Relaxed structures: Rb3NiO2

In Rb3NiO2, the spins of the Ni atoms were started parallel, alternating in sign from one plane of Ni to the next, or absent. The atoms, the lattice and the sizes of the moments relaxed in each state.

Rb3NiO2 (P42/mnm), spins ferromagnetic, relaxed in r2SCAN (VASP):
{"group": "P4_2/mnm", "cell": {"a": 6.305, "c": 7.26}, "sites": [["Ni", "2b", 0, 0, 0.5], ["O", "4f", 0.1975, 0.8025, 0.5], ["Rb", "2a", 0, 0, 0], ["Rb", "4d", 0, 0.5, 0.25]]}

Rb3NiO2 (P42/mnm), spins ferromagnetic, relaxed in PBEsol (GPAW):
{"group": "P4_2/mnm", "cell": {"a": 6.241, "c": 7.238}, "sites": [["Ni", "2b", 0, 0, 0.5], ["O", "4f", 0.1983, 0.8017, 0.5], ["Rb", "2a", 0, 0, 0], ["Rb", "4d", 0, 0.5, 0.25]]}

Rb3NiO2 (P42/mnm), spins alternating (001) planes, relaxed in PBEsol (GPAW):
{"group": "P4_2/mnm", "cell": {"a": 6.242, "c": 7.237}, "sites": [["Ni", "2b", 0, 0, 0.5], ["O", "4f", 0.1983, 0.8017, 0.5], ["Rb", "2a", 0, 0, 0], ["Rb", "4d", 0, 0.5, 0.25]]}

Rb3NiO2 (P42/mnm), no spin, relaxed in r2SCAN (VASP):
{"group": "P4_2/mnm", "cell": {"a": 6.287, "c": 7.288}, "sites": [["Ni", "2b", 0, 0, 0.5], ["O", "4f", 0.1971, 0.8029, 0.5], ["Rb", "2a", 0, 0, 0], ["Rb", "4d", 0, 0.5, 0.25]]}

Rb3NiO2 (P42/mnm), no spin, relaxed in PBEsol (GPAW):
{"group": "P4_2/mnm", "cell": {"a": 6.238, "c": 7.238}, "sites": [["Ni", "2b", 0, 0, 0.5], ["O", "4f", 0.1982, 0.8018, 0.5], ["Rb", "2a", 0, 0, 0], ["Rb", "4d", 0, 0.5, 0.25]]}
